Relaxed structures: Ag3Cu3Sn2

One point defect at a time was put into Ag3Cu3Sn2: Sn-on-Ag antisite (site 1 of 3); Ag vacancy (site 2 of 3). The perfect cell has 32 atoms. Its lattice was held, and the atoms relaxed.

Ag3Cu3Sn2 (Pm), relaxed in r2SCAN:
{"group": "Pm", "cell": {"a": 5.033, "b": 4.544, "c": 5.77, "beta": 91.28}, "sites": [["Ag", "1a", 0.1381, 0, 0.731], ["Ag", "1b", 0.3132, 0.5, 0.998], ["Ag", "1b", 0.8519, 0.5, 0.2673], ["Cu", "1a", 0.18, 0, 0.2552], ["Cu", "1a", 0.6649, 0, 0.4994], ["Cu", "1b", 0.8207, 0.5, 0.7472], ["Sn", "1a", 0.6781, 0, 0.0013], ["Sn", "1b", 0.3532, 0.5, 0.5006]]}

A neutral Sn-on-Ag antisite (site 1 of 3) in Ag3Cu3Sn2 (Pm), 32-atom cell, relaxed in r2SCAN:
32
Lattice="4.9689 4.5444 -5.7123 4.9689 -4.5444 -5.7123 -5.0957 -4.5444 -5.8264" pbc="T T T"
Cu 3.919 -4.528 -15.787
Sn 3.093 -2.272 -14.369
Ag 4.245 -4.522 -13.106
Cu 5.776 -2.272 -12.875
Sn 1.388 -4.492 -11.48
Ag 3.268 -2.272 -11.536
Sn 1.388 -0.052 -11.48
Sn 6.558 -0.008 -11.446
Cu -1.05 -4.561 -10.075
Cu 4.01 -4.542 -10.035
Ag 5.615 -2.272 -10.003
Cu 4.01 -0.002 -10.035
Ag 0.623 -6.817 -9.934
Ag 0.599 -2.272 -9.865
Sn -1.962 -2.272 -8.779
Cu 1.64 -4.543 -8.642
Sn 3.179 -2.272 -8.638
Cu 1.64 -0.001 -8.642
Cu 6.622 -0.001 -8.57
Sn 3.142 2.272 -8.526
Ag -0.723 -4.567 -7.394
Ag 4.246 -4.519 -7.31
Ag 4.246 -0.025 -7.31
Cu 0.923 -2.272 -7.174
Cu 5.857 -2.272 -7.171
Cu 5.841 2.272 -7.176
Sn -1.547 -2.272 -5.837
Ag 3.422 -2.272 -5.742
Sn 1.589 0.008 -5.734
Ag 3.463 2.272 -5.749
Ag 0.74 -2.272 -4.161
Cu 1.653 0.001 -2.858

A neutral Sn-on-Ag antisite (site 1 of 3) in Ag3Cu3Sn2 (Pm), 32-atom cell, relaxed in PBEsol:
32
Lattice="4.9311 4.5191 -5.6535 4.9311 -4.5191 -5.6535 -5.0419 -4.5191 -5.7533" pbc="T T T"
Cu 3.94 -4.502 -15.613
Sn 3.1 -2.26 -14.212
Ag 4.189 -4.503 -12.938
Cu 5.709 -2.26 -12.759
Sn 1.424 -4.46 -11.369
Ag 3.264 -2.26 -11.398
Sn 1.424 -0.059 -11.369
Sn 6.524 -0.007 -11.333
Cu -0.991 -4.536 -9.96
Ag 0.655 -6.779 -9.87
Cu 4.027 -4.511 -9.91
Ag 5.6 -2.26 -9.898
Cu 4.027 -0.008 -9.91
Ag 0.622 -2.26 -9.789
Sn -1.918 -2.26 -8.669
Cu 1.598 -4.522 -8.558
Cu 1.598 0.003 -8.558
Sn 3.163 -2.26 -8.541
Cu 6.549 -0.006 -8.477
Sn 3.121 2.26 -8.424
Ag -0.742 -4.535 -7.284
Ag 4.194 -4.496 -7.205
Ag 4.194 -0.023 -7.205
Cu 0.898 -2.26 -7.116
Cu 5.789 -2.26 -7.096
Cu 5.774 2.26 -7.095
Sn -1.508 -2.26 -5.746
Ag 3.378 -2.26 -5.674
Sn 1.592 0.007 -5.68
Ag 3.419 2.26 -5.677
Ag 0.756 -2.26 -4.113
Cu 1.618 0.006 -2.824

A neutral Ag vacancy (site 2 of 3) in Ag3Cu3Sn2 (Pm), 32-atom cell, relaxed in r2SCAN:
31
Lattice="4.9689 4.5444 -5.7123 4.9689 -4.5444 -5.7123 -5.0957 -4.5444 -5.8264" pbc="T T T"
Cu 3.962 -4.572 -15.782
Ag 4.168 -4.525 -12.991
Cu 5.712 -2.272 -12.816
Ag 3.256 -2.272 -11.493
Sn 1.391 -4.697 -11.422
Cu 3.905 -4.555 -10.064
Cu -1.007 -4.516 -10.07
Ag 0.646 -2.272 -10.087
Cu 3.905 0.011 -10.064
Ag 5.668 -2.272 -10.026
Sn -1.697 -6.817 -8.768
Sn -1.828 -2.272 -8.71
Cu 1.542 -4.466 -8.6
Sn 3.19 -2.272 -8.563
Cu 1.542 -0.079 -8.6
Cu 6.722 0.026 -8.564
Ag 4.3 -4.651 -7.393
Ag 4.3 0.107 -7.393
Ag -0.801 -4.564 -7.279
Cu 0.788 -2.272 -7.281
Cu 5.925 -2.272 -7.317
Cu 6.041 2.272 -7.063
Ag -1.608 -2.272 -5.818
Ag 3.34 2.272 -5.821
Sn -3.578 -4.392 -5.71
Sn 1.58 -4.403 -5.698
Ag 3.822 -2.272 -5.708
Sn 1.58 -0.142 -5.698
Ag 0.544 -2.272 -3.927
Sn -2.178 -2.272 -3.016
Cu 1.753 -0.026 -2.851

A neutral Ag vacancy (site 2 of 3) in Ag3Cu3Sn2 (Pm), 32-atom cell, relaxed in PBEsol:
31
Lattice="4.9311 4.5191 -5.6535 4.9311 -4.5191 -5.6535 -5.0419 -4.5191 -5.7533" pbc="T T T"
Cu 3.975 -4.546 -15.597
Ag 4.127 -4.501 -12.831
Cu 5.665 -2.26 -12.695
Ag 3.225 -2.26 -11.369
Sn 1.419 -4.677 -11.296
Cu 3.948 -4.525 -9.95
Ag 0.663 -2.26 -9.971
Cu 3.948 0.006 -9.95
Cu -0.956 -4.492 -9.943
Ag 5.639 -2.26 -9.937
Sn -1.676 -6.779 -8.656
Sn -1.803 -2.26 -8.605
Cu 1.509 -4.455 -8.513
Sn 3.168 -2.26 -8.479
Cu 1.509 -0.064 -8.513
Cu 6.629 0.017 -8.483
Ag 4.244 -4.606 -7.281
Ag 4.244 0.087 -7.281
Ag -0.804 -4.537 -7.178
Cu 0.771 -2.26 -7.19
Cu 5.853 -2.26 -7.245
Cu 5.943 2.26 -7
Sn 1.609 -4.389 -5.652
Ag -1.588 -2.26 -5.74
Sn 1.609 -0.13 -5.652
Ag 3.327 2.26 -5.747
Sn -3.512 -4.361 -5.642
Ag 3.76 -2.26 -5.639
Ag 0.583 -2.26 -3.937
Sn -2.121 -2.26 -2.969
Cu 1.698 -0.017 -2.83
